Relaxed structures: BaSrHf2O6

A uniaxial stress strained BaSrHf2O6 along [100]. Positive strain is tensile. The atoms and the rest of the lattice relaxed, so that the only stress is the imposed one.

BaSrHf2O6 (P4/mmm), -0.8% uniaxial strain along [100], relaxed in PBEsol (VASP):
{"group": "Pmmm", "cell": {"a": 4.092, "b": 4.131, "c": 8.261}, "sites": [["Ba", "1a", 0, 0, 0], ["Hf", "2t", 0.5, 0.5, 0.2533], ["O", "1f", 0.5, 0.5, 0], ["O", "1h", 0.5, 0.5, 0.5], ["O", "2r", 0, 0.5, 0.2564], ["O", "2s", 0.5, 0, 0.257], ["Sr", "1c", 0, 0, 0.5]]}

BaSrHf2O6 (P4/mmm), +0.8% uniaxial strain along [100], relaxed in PBEsol (VASP):
{"group": "Pmmm", "cell": {"a": 4.119, "b": 4.158, "c": 8.237}, "sites": [["Ba", "1h", 0.5, 0.5, 0.5], ["Hf", "2q", 0, 0, 0.2468], ["O", "1a", 0, 0, 0], ["O", "1c", 0, 0, 0.5], ["O", "2r", 0, 0.5, 0.2432], ["O", "2s", 0.5, 0, 0.2437], ["Sr", "1f", 0.5, 0.5, 0]]}

BaSrHf2O6 (P4/mmm), +1.6% uniaxial strain along [100], relaxed in PBEsol (VASP):
{"group": "Pmmm", "cell": {"a": 4.113, "b": 4.191, "c": 8.226}, "sites": [["Ba", "1h", 0.5, 0.5, 0.5], ["Hf", "2q", 0, 0, 0.2468], ["O", "1a", 0, 0, 0], ["O", "1c", 0, 0, 0.5], ["O", "2r", 0, 0.5, 0.243], ["O", "2s", 0.5, 0, 0.2441], ["Sr", "1f", 0.5, 0.5, 0]]}

BaSrHf2O6 (P4/mmm), +1.6% uniaxial strain along [100], other dimensions held, relaxed in PBEsol (VASP):
{"group": "Pmmm", "cell": {"a": 4.125, "b": 4.191, "c": 8.249}, "sites": [["Ba", "1h", 0.5, 0.5, 0.5], ["Hf", "2q", 0, 0, 0.2468], ["O", "1a", 0, 0, 0], ["O", "1c", 0, 0, 0.5], ["O", "2r", 0, 0.5, 0.2431], ["O", "2s", 0.5, 0, 0.244], ["Sr", "1f", 0.5, 0.5, 0]]}
